Relaxed structures: LiTi2O4

One point defect at a time was put into LiTi2O4: Li vacancy; Li-on-Ti antisite. The perfect cell has 28 atoms. Its lattice was held, and the atoms relaxed.

LiTi2O4 (I41/amd), relaxed in PBEsol (VASP):
{"group": "I4_1/amd", "origin": 2, "cell": {"a": 5.91, "c": 8.358}, "sites": [["Li", "4b", 0, 0.25, 0.375], ["O", "16h", 0, 0.0245, 0.7621], ["Ti", "8c", 0, 0, 0]]}

A neutral Li vacancy in LiTi2O4 (I41/amd), 28-atom cell, relaxed in PBEsol (VASP):
{"group": "P-4m2", "cell": {"a": 5.91, "c": 8.358}, "sites": [["Li", "1d", 0, 0, 0.5], ["Li", "2g", 0, 0.5, 0.247], ["O", "4j", 0, 0.2241, 0.1125], ["O", "4j", 0, 0.2741, 0.6364], ["O", "4k", 0.2194, 0.5, 0.8589], ["O", "4k", 0.275, 0.5, 0.388], ["Ti", "4j", 0, 0.2536, 0.8763], ["Ti", "4k", 0.251, 0.5, 0.628]]}

A neutral Li-on-Ti antisite in LiTi2O4 (I41/amd), 28-atom cell, relaxed in PBEsol (VASP):
{"group": "P2/m", "cell": {"a": 5.91, "b": 5.91, "c": 8.358, "beta": 90.0}, "sites": [["Li", "1c", 0, 0, 0.5], ["Li", "2m", 0.2459, 0, 0.1225], ["Li", "2n", 0.2584, 0.5, 0.3789], ["O", "2m", 0.0358, 0, 0.753], ["O", "2m", 0.4772, 0, 0.7383], ["O", "2n", 0.0234, 0.5, 0.7619], ["O", "2n", 0.4726, 0.5, 0.7661], ["O", "4o", 0.2499, 0.2779, 0.9882], ["O", "4o", 0.2651, 0.2314, 0.5192], ["Ti", "1b", 0, 0.5, 0], ["Ti", "1e", 0.5, 0.5, 0], ["Ti", "1g", 0.5, 0, 0.5], ["Ti", "4o", 0.2429, 0.2452, 0.741]]}
